Tetragonal Mn2NiF6 from first principles

The starting structure is that of Li2PdF6 (P42/mnm), with Li replaced by Mn, and Pd replaced by Ni.

VASP relaxed the atoms and the lattice in PBE+U, with PBE PAW potentials (F, Mn_pv, Ni_pv), a 520 eV cutoff, Gaussian smearing of 0.05 eV, U = 3.9 eV on Mn d, U = 6.2 eV on Ni d and 5×5×2 k-points along the computed cell's own vectors. r2SCAN was run once at that geometry, with no U, from the same starting spins. The spins are collinear and spin–orbit coupling is left out, so no moment has an orbital part. An atom's moment is the part within a sphere round it, so the atoms' moments needn't add up to the cell's. In a test, such moments on V to Ni lay typically 0.2 to 0.4 μB from measured ordered moments. In a test, a search of spin orders like the one below ended with antiparallel spins for three in four known antiferromagnets, and with parallel ones for seven in eight ferromagnets.

Computing times, on virtual CPUs of a shared server
Method | k-points | Work | Runs | Total CPU time
PBE+U (VASP) | 5×5×2 | 1 cell of 18 atoms, relaxed | 6 | 94 min
r2SCAN (VASP) | 5×5×2 | 1 cell of 18 atoms, fixed geometry | 1 | 72 min
A total includes any relaxation, mostly from another method's geometry, and further runs for band edges, spin states, other properties or references, whose cells and meshes can differ.

The PBE+U formation energy is against the pure elements, each relaxed by the same method but with no U on Mn or Ni. It includes the fitted corrections of Wang et al. (2021) that the Materials Project uses: −0.462 eV for each F, −1.668 eV for each Mn and −2.541 eV for each Ni. In a test on known compounds, such values lay typically 0.05 eV per atom from measured enthalpies, and over 0.18 in one case of ten. It doesn't show whether the crystal is stable against other compounds.

The crystal is tetragonal (P42/mnm). Its 18-atom cell in JSON:
{"lattice_angstrom": [[4.8815, 0.0, 0.0], [0.0, 4.8815, 0.0], [0.0, 0.0, 9.7741]], "species": ["F", "F", "F", "F", "F", "F", "F", "F", "F", "F", "F", "F", "Mn", "Mn", "Mn", "Mn", "Ni", "Ni"], "fractional": [[0.3082, 0.6918, 0.6596], [0.1918, 0.1918, 0.8404], [0.7048, 0.2952, 0.0], [0.7952, 0.7952, 0.5], [0.2952, 0.7048, 0.0], [0.2048, 0.2048, 0.5], [0.1918, 0.1918, 0.1596], [0.3082, 0.6918, 0.3404], [0.8082, 0.8082, 0.8404], [0.6918, 0.3082, 0.6596], [0.8082, 0.8082, 0.1596], [0.6918, 0.3082, 0.3404], [0.0, 0.0, 0.3337], [0.5, 0.5, 0.8337], [0.0, 0.0, 0.6663], [0.5, 0.5, 0.1663], [0.5, 0.5, 0.5], [0.0, 0.0, 0.0]]}

Spin moments in μB, in the same order of atoms:
PBE+U: −0.02 0.02 −0.02 0.02 −0.02 0.02 0.02 −0.02 0.02 −0.02 0.02 −0.02 4.68 −4.68 4.68 −4.68 −1.83 1.83
r2SCAN: −0.03 0.03 −0.02 0.02 −0.02 0.02 0.03 −0.03 0.03 −0.03 0.03 −0.03 4.61 −4.61 4.61 −4.61 −1.74 1.74

Net spin moment of the 18-atom cell: PBE+U gives 0.00 μB, r2SCAN gives 0.00 μB
Formation energy: PBE+U gives −2.764 eV/atom
Volume: PBE+U gives 12.94 Å³ per atom

In PBE+U the state given has antiparallel spins that cancel, and a gap at the computed k-points. Its spins started with sizes of 5 μB on Mn and 3 μB on Ni. The crystal was first relaxed from a start with parallel spins, and two other patterns of signs were then tried at that geometry. The lower lay 18 meV per atom of Mn or Ni below the first state, so it was relaxed in its turn and is the one given. The first had parallel spins, with a net moment of 24.00 μB for this cell. An order that wasn't tried may lie lower. The relaxation kept the symmetry of the atoms and their starting spins. Any distortions of under 0.02 Å were then averaged out.